Relaxed structures: TiPd2In

Films of TiPd2In with (10-10) faces were cut to different thicknesses. Each has the bulk's composition, and bare surfaces. Indices refer to the conventional cell of the ordered crystal (P63/mmc). The in-plane lattice was held at the bulk's, and all atoms relaxed.

TiPd2In (P63/mmc), relaxed in PBEsol:
{"group": "P6_3/mmc", "cell": {"a": 4.373, "c": 8.191}, "sites": [["In", "2c", "1/3", "2/3", 0.25], ["Pd", "4f", "1/3", "2/3", 0.5849], ["Ti", "2a", 0, 0, 0]]}

The (10-10) surface of TiPd2In (P63/mmc), 3.8 Å film, relaxed in r2SCAN:
8
Lattice="4.3955 0 0 0 8.264 0 0 0 15.5247" pbc="T T F"
Pd 0 4.831 6.469
Pd 0 7.565 6.469
In 0 2.066 6.663
Ti 2.198 0 7.762
Ti 2.198 4.132 7.762
In 0 6.198 8.862
Pd 0 0.699 9.056
Pd 0 3.433 9.056

The (10-10) surface of TiPd2In (P63/mmc), 3.8 Å film, relaxed in PBEsol:
8
Lattice="4.3728 0 0 0 8.1909 0 0 0 15.5247" pbc="T T F"
Pd 0 4.798 6.507
Pd 0 7.488 6.507
In 0 2.048 6.619
Ti 2.186 0 7.762
Ti 2.186 4.095 7.762
In 0 6.143 8.906
Pd 0 0.703 9.017
Pd 0 3.392 9.017

The (10-10) surface of TiPd2In (P63/mmc), 7.6 Å film, relaxed in r2SCAN:
16
Lattice="4.3955 0 0 0 8.264 0 0 0 19.3117" pbc="T T F"
In 0 2.066 6.528
Pd 0 4.805 6.636
Pd 0 7.591 6.636
Ti 2.198 0.364 7.694
Ti 2.198 3.768 7.694
In 0 6.198 8.974
Pd 0 0.699 9.144
Pd 0 3.433 9.144
Pd 2.198 4.831 10.168
Pd 2.198 7.565 10.168
In 2.198 2.066 10.337
Ti 0 4.496 11.617
Ti 0 7.9 11.617
Pd 2.198 0.673 12.676
Pd 2.198 3.459 12.676
In 2.198 6.198 12.784

The (10-10) surface of TiPd2In (P63/mmc), 7.6 Å film, relaxed in PBEsol:
16
Lattice="4.3728 0 0 0 8.1909 0 0 0 19.3117" pbc="T T F"
In 0 2.048 6.571
Pd 0 4.776 6.661
Pd 0 7.511 6.661
Ti 2.186 0.312 7.697
Ti 2.186 3.784 7.697
In 0 6.143 9.002
Pd 0 0.693 9.146
Pd 0 3.402 9.146
Pd 2.186 4.789 10.166
Pd 2.186 7.498 10.166
In 2.186 2.048 10.31
Ti 0 4.407 11.614
Ti 0 7.879 11.614
Pd 2.186 0.68 12.651
Pd 2.186 3.415 12.651
In 2.186 6.143 12.741

The (10-10) surface of TiPd2In (P63/mmc), 11.4 Å film, relaxed in r2SCAN:
24
Lattice="4.3955 0 0 0 8.264 0 0 0 23.0986" pbc="T T F"
In 0 2.066 6.509
Pd 0 4.824 6.609
Pd 0 7.572 6.609
Ti 2.198 0.27 7.678
Ti 2.198 3.862 7.678
In 0 6.198 9.003
Pd 0 0.715 9.078
Pd 0 3.417 9.078
Pd 2.198 4.82 10.225
Pd 2.198 7.576 10.225
In 2.198 2.066 10.358
Ti 0 0 11.549
Ti 0 4.132 11.549
In 2.198 6.198 12.741
Pd 2.198 0.688 12.873
Pd 2.198 3.444 12.873
Pd 0 4.847 14.021
Pd 0 7.549 14.021
In 0 2.066 14.096
Ti 2.198 4.402 15.42
Ti 2.198 7.994 15.42
Pd 0 0.692 16.489
Pd 0 3.44 16.489
In 0 6.198 16.59

The (10-10) surface of TiPd2In (P63/mmc), 11.4 Å film, relaxed in PBEsol:
24
Lattice="4.3728 0 0 0 8.1909 0 0 0 23.0986" pbc="T T F"
In 0 2.048 6.557
Pd 0 4.793 6.633
Pd 0 7.494 6.633
Ti 2.186 0.186 7.698
Ti 2.186 3.91 7.698
In 0 6.143 9.03
Pd 0 0.707 9.088
Pd 0 3.388 9.088
Pd 2.186 4.78 10.233
Pd 2.186 7.507 10.233
In 2.186 2.048 10.354
Ti 0 0 11.549
Ti 0 4.095 11.549
In 2.186 6.143 12.745
Pd 2.186 0.684 12.866
Pd 2.186 3.411 12.866
Pd 0 4.803 14.011
Pd 0 7.484 14.011
In 0 2.048 14.069
Ti 2.186 4.281 15.401
Ti 2.186 8.005 15.401
Pd 0 0.697 16.465
Pd 0 3.398 16.465
In 0 6.143 16.542
